Monoclinic In2Al3GaAs4P2 from first principles

In2Al3GaAs4P2 was derived from InAl2As2Sb (P3m1; itself made from AlAs by substitution) by replacing Sb by P, then replacing 25% of the Al by Ga in an ordered pattern.

HSE06: hybrid DFT (our DFT code), gave the structure
r2SCAN: meta-GGA DFT (our DFT code), relaxed for itself
TASK: meta-GGA DFT (VASP), at the HSE06 geometry

Computing times, on virtual CPUs of a shared AMD EPYC server
Method | k-points | One run
HSE06 (our DFT code) | 6×6×6 | 86 s on 8 CPUs
r2SCAN (our DFT code) | 6×6×6 | 3.9 min on 1 CPU
TASK (VASP) | 6×6×6 | not given
DD-r2SCANH+SOC (our DFT code) | 3×3×3 | 3.1 min on 8 CPUs
One run is the wall time to compute the 12-atom cell from scratch, at fixed geometry with those k-points, plus any analysis of its bands, orbitals and charges, which differs between methods. One run of DD-r2SCANH+SOC (our DFT code) leaves out the run for its permittivity.

The formation energy's elemental references include orthorhombic P. TASK is a meta-GGA for band gaps, whose exchange depends strongly on the kinetic energy density, with LDA correlation.

Property | HSE06 | r2SCAN | TASK
Band gap (eV) | 1.38 | 1.05 | 1.62
Formation energy (eV/atom) | −0.488 | −0.503 | n/a
Volume per atom (Å³) | 23.82 | 23.79 | n/a
Harmonic-mean electron mass (m_e) | n/a | 0.107 | n/a

In HSE06 the gap is direct in this ordered cell. Local-orbital PBEsol in the program CP2K disagrees on the band gap, giving 0.41 eV. LDA in the program GPAW disagrees on the band gap, giving 0.44 eV. The tight-binding model GFN1-xTB has no result, as it failed a test of convergence.

At 0 K, PBEsol in our DFT code finds no imaginary vibration at the zone centre.

data_In2Al3GaAs4P2
_symmetry_space_group_name_H-M 'Cm'
_symmetry_Int_Tables_number 8
_cell_length_a 21.195
_cell_length_b 4.064
_cell_length_c 7.032
_cell_angle_alpha 90
_cell_angle_beta 109.34
_cell_angle_gamma 90
loop_
_atom_site_label
_atom_site_fract_x
_atom_site_fract_y
_atom_site_fract_z
Ga1 0.6701 0 0.0036
Al1 0.1698 0 0.5027
Al2 0.3332 0 0.0001
Al3 0.8332 0 0.4997
As1 0.5476 0 0.881
As2 0.0478 0 0.3811
As3 0.2101 0 0.876
As4 0.71 0 0.3774
In1 0.996 0 0.996
In2 0.496 0 0.4959
P1 0.8681 0 0.8681
P2 0.3682 0 0.3683